Relaxed structures: SrZrSi2

In SrZrSi2, every Sr atom was replaced by Ca or Ba. Each began in the structure of SrZrSi2, and the atoms and the lattice relaxed within its symmetry.

CaZrSi2 (Amm2), relaxed in PBEsol (VASP):
{"group": "Amm2", "cell": {"a": 3.726, "b": 4.054, "c": 10.337}, "sites": [["Ca", "2b", 0.5, 0, 0.6464], ["Si", "2a", 0, 0, 0.0703], ["Si", "2b", 0.5, 0, 0.918], ["Zr", "2a", 0, 0, 0.3652]]}

CaZrSi2 (Amm2), held on the lattice of SrZrSi2, relaxed in PBEsol (VASP):
{"group": "Amm2", "cell": {"a": 3.773, "b": 4.046, "c": 11.504}, "sites": [["Ca", "2b", 0.5, 0, 0.6525], ["Si", "2a", 0, 0, 0.0546], ["Si", "2b", 0.5, 0, 0.9138], ["Zr", "2a", 0, 0, 0.3791]]}
